Crystal record: Li4VH4 (I4/m)

Li4VH4 was built from Li4RhH4 (I4/m) by replacing Rh by V.

How was it computed?
Structure relaxed by PBEsol in the program GPAW. Relaxed separately: the machine-learned potential PET-OMat-S.

Computing times, on virtual CPUs of a shared server
Method | k-points | Work | Runs | Total CPU time
PBEsol (GPAW) | 9×9×9 | 5 cells of 9 atoms, relaxed | 39 | 1.9 h
PET-OMat-S | n/a | 5 cells of 9 atoms, relaxed, some with phonons and elastic constants | 140 | 2.7 min
This crystal was computed as one of a series. A total includes any relaxation, mostly from another method's geometry, and further runs for band edges, spin states, other properties or references, whose cells and meshes can differ.

Bulk Li4VH4 was computed with parallel spins. At its relaxed geometry under PBEsol, the lower of two antiparallel starts ends about 160 meV per magnetic atom lower, so the moment, gap and stability given are not the ground state's.

What does the calculation predict?
Property | PBEsol | PET-OMat-S
Formation energy (eV/atom) | −0.184 | −0.193
Spin moment per atom (μB) | 0.33 | n/a
Volume per atom (Å³) | 9.38 | 9.52
Bulk modulus (GPa) | n/a | 38

It has no band gap in PBEsol.

What is known of its stability?
At 0 K, PET-OMat-S finds no imaginary vibration in a supercell of 72 atoms.

Where are the atoms?
The crystal is tetragonal (I4/m). Its primitive cell in JSON:
{"lattice_angstrom": [[-3.2353, 3.2353, 2.0163], [3.2353, -3.2353, 2.0163], [3.2353, 3.2353, -2.0163]], "species": ["H", "H", "H", "H", "Li", "Li", "Li", "Li", "V"], "fractional": [[0.2782, 0.076, 0.3543], [0.7218, 0.924, 0.6457], [0.076, 0.7218, 0.7978], [0.924, 0.2782, 0.2022], [0.2077, 0.3923, 0.6], [0.7923, 0.6077, 0.4], [0.3923, 0.7923, 0.1845], [0.6077, 0.2077, 0.8155], [0.0, 0.0, 0.0]]}